Relaxed structures: Ga5Sb4Bi

In Ga5Sb4Bi, every Ga atom was replaced by Al or In. Each began in the structure of Ga5Sb4Bi, and the atoms and the lattice relaxed within its symmetry.

In5Sb4Bi (R3m), relaxed in PBE (VASP):
{"group": "R3m", "cell": {"a": 4.726, "c": 57.765}, "sites": [["Bi", "3a", 0, 0, 0.5502], ["In", "3a", 0, 0, 0.0007], ["In", "3a", 0, 0, 0.1987], ["In", "3a", 0, 0, 0.4], ["In", "3a", 0, 0, 0.6013], ["In", "3a", 0, 0, 0.7994], ["Sb", "3a", 0, 0, 0.149], ["Sb", "3a", 0, 0, 0.3502], ["Sb", "3a", 0, 0, 0.7496], ["Sb", "3a", 0, 0, 0.9509]]}

In5Sb4Bi (R3m), held on the lattice of Ga5Sb4Bi, relaxed in PBE (VASP):
{"group": "R3m", "cell": {"a": 4.432, "c": 54.132}, "sites": [["Bi", "3a", 0, 0, 0.5504], ["In", "3a", 0, 0, 0.0007], ["In", "3a", 0, 0, 0.1986], ["In", "3a", 0, 0, 0.4001], ["In", "3a", 0, 0, 0.6014], ["In", "3a", 0, 0, 0.7994], ["Sb", "3a", 0, 0, 0.1488], ["Sb", "3a", 0, 0, 0.3502], ["Sb", "3a", 0, 0, 0.7495], ["Sb", "3a", 0, 0, 0.9508]]}
